Computed properties of Ga5B2N7 (R3m)

The starting structure is that of GaN (F-43m), with 2/7 of the Ga replaced by B in one ordered arrangement.

How was it computed?
Structure relaxed by r2SCAN in the program VASP. Also run on that structure: mBJ (VASP). Relaxed separately: PBEsol (Quantum ESPRESSO).

Computing times, on virtual CPUs of a shared AMD EPYC server
Method | k-points | One run
r2SCAN (VASP) | 9×9×9 | not given
PBEsol (Quantum ESPRESSO) | 9×9×9 | 3.5 min on 16 CPUs
mBJ (VASP) | 9×9×9 | not given
One run is the wall time to compute the 14-atom cell from scratch, at fixed geometry with those k-points, plus any analysis of its bands, orbitals and charges, which differs between methods.

A machine-learned potential finds that this structure, once disturbed, distorts and gains at least 159 meV per atom.

Where are the atoms?
The crystal is trigonal (R3m). Its primitive cell in fractional coordinates:
a, b, c = 3.034, 3.034, 17.448 Å; α, β, γ = 90°, 94.99°, 120°
B 0.1488 0.5744 0.7232
B 0.431 0.7155 0.1464
N 0.6414 0.3207 0.962
N 0.2063 0.6032 0.8095
N 0.7955 0.8978 0.6933
N 0.3591 0.1795 0.5386
N 0.9235 0.4618 0.3853
N 0.4885 0.7442 0.2327
N 0.0777 0.0389 0.1166
Ga 0.0034 0.0017 0.0051
Ga 0.568 0.284 0.852
Ga 0.7212 0.8606 0.5817
Ga 0.2856 0.1428 0.4284
Ga 0.8501 0.4251 0.2752

What is known of its stability?
At 0 K, the machine-learned potential PET-OMat-S finds it unstable, with imaginary vibration in a supercell of 56 atoms (down to 226i cm⁻¹).

What does the calculation predict?
Property | Method and value
Band gap (eV) | r2SCAN gives 2.86, mBJ gives 3.45, PBEsol gives 2.46
Formation energy (eV/atom) | r2SCAN gives −0.556, PBEsol gives −0.522
Volume per atom (Å³) | r2SCAN gives 9.88, PBEsol gives 9.82
Harmonic-mean electron mass (m_e) | r2SCAN gives 0.256

In r2SCAN the gap is direct; the valence edge is mainly N p; the conduction edge is mainly N s and Ga s. The tight-binding model GFN1-xTB disagrees on the volume per atom, giving 10.61 Å³.